Relaxed structures: Bi2Br3I3

In a sheet of Bi2Br3I3, a fraction x of the Br atoms was replaced by Cl. Every composition used one cell of 8 atoms with 3 of these sites, and the atoms and the in-plane lattice relaxed.

A sheet of Bi2Br2ClI3, relaxed in PBE (GPAW):
8
Lattice="0 7.5897 0 -6.5007 -3.7948 0 0 0 16.741" pbc="T T F"
I 0 2.687 6.47
Br -2.359 -1.323 6.787
Br -4.142 2.472 6.787
Bi -4.345 0.01 8.401
Bi -2.156 3.805 8.401
Cl 0 4.784 9.855
I -4.25 -2.423 10.289
I -2.25 1.372 10.289

A sheet of Bi2BrCl2I3, relaxed in PBE (GPAW):
8
Lattice="0.0454 7.5076 0 -6.5064 -3.7931 0 0 0 16.7097" pbc="T T F"
I -6.469 -1.122 6.424
Br -4.094 2.434 6.742
Cl -2.446 -1.365 6.904
Bi -4.329 -0.019 8.37
Bi -2.125 3.759 8.37
Cl -6.473 0.974 9.815
I -2.197 1.326 10.241
I -4.262 -2.429 10.285

A sheet of Bi2Cl3I3, relaxed in PBE (GPAW):
8
Lattice="0 7.4235 0 -6.4699 -3.7117 0 0 0 16.6784" pbc="T T F"
I 0 2.651 6.379
Cl -2.455 -1.32 6.859
Cl -4.014 2.392 6.859
Bi -4.324 0.015 8.338
Bi -2.146 3.727 8.338
Cl 0 4.745 9.775
I -4.275 -2.393 10.237
I -2.195 1.319 10.237
